Relaxed structures: HfTa3C2As2

In HfTa3C2As2, every Ta atom was replaced by Ti, Zr or W. Each began in the structure of HfTa3C2As2, and the atoms and the lattice relaxed within its symmetry.

HfZr3C2As2 (P3m1), relaxed in PBEsol:
{"group": "P3m1", "cell": {"a": 3.419, "c": 12.531}, "sites": [["As", "1a", 0, 0, 0.6549], ["As", "1b", "1/3", "2/3", 0.1524], ["C", "1c", "2/3", "1/3", 0.4034], ["C", "1c", "2/3", "1/3", 0.9079], ["Hf", "1a", 0, 0, 0.0037], ["Zr", "1a", 0, 0, 0.3037], ["Zr", "1b", "1/3", "2/3", 0.5032], ["Zr", "1b", "1/3", "2/3", 0.8061]]}

HfW3C2As2 (P3m1), relaxed in PBEsol:
{"group": "P3m1", "cell": {"a": 3.276, "c": 11.818}, "sites": [["As", "1a", 0, 0, 0.6509], ["As", "1b", "1/3", "2/3", 0.166], ["C", "1c", "2/3", "1/3", 0.4075], ["C", "1c", "2/3", "1/3", 0.8953], ["Hf", "1a", 0, 0, 0.9992], ["W", "1a", 0, 0, 0.317], ["W", "1b", "1/3", "2/3", 0.4907], ["W", "1b", "1/3", "2/3", 0.8086]]}

HfW3C2As2 (P3m1), held on the lattice of HfTa3C2As2, relaxed in r2SCAN:
{"group": "P3m1", "cell": {"a": 3.347, "c": 11.965}, "sites": [["As", "1a", 0, 0, 0.6507], ["As", "1b", "1/3", "2/3", 0.1681], ["C", "1c", "2/3", "1/3", 0.4083], ["C", "1c", "2/3", "1/3", 0.8948], ["Hf", "1a", 0, 0, 0.9975], ["W", "1a", 0, 0, 0.3186], ["W", "1b", "1/3", "2/3", 0.4881], ["W", "1b", "1/3", "2/3", 0.8092]]}

HfW3C2As2 (P3m1), held on the lattice of HfTa3C2As2, relaxed in PBEsol:
{"group": "P3m1", "cell": {"a": 3.311, "c": 11.993}, "sites": [["As", "1a", 0, 0, 0.6509], ["As", "1b", "1/3", "2/3", 0.1673], ["C", "1c", "2/3", "1/3", 0.4079], ["C", "1c", "2/3", "1/3", 0.8949], ["Hf", "1a", 0, 0, 0.998], ["W", "1a", 0, 0, 0.3179], ["W", "1b", "1/3", "2/3", 0.4891], ["W", "1b", "1/3", "2/3", 0.8093]]}
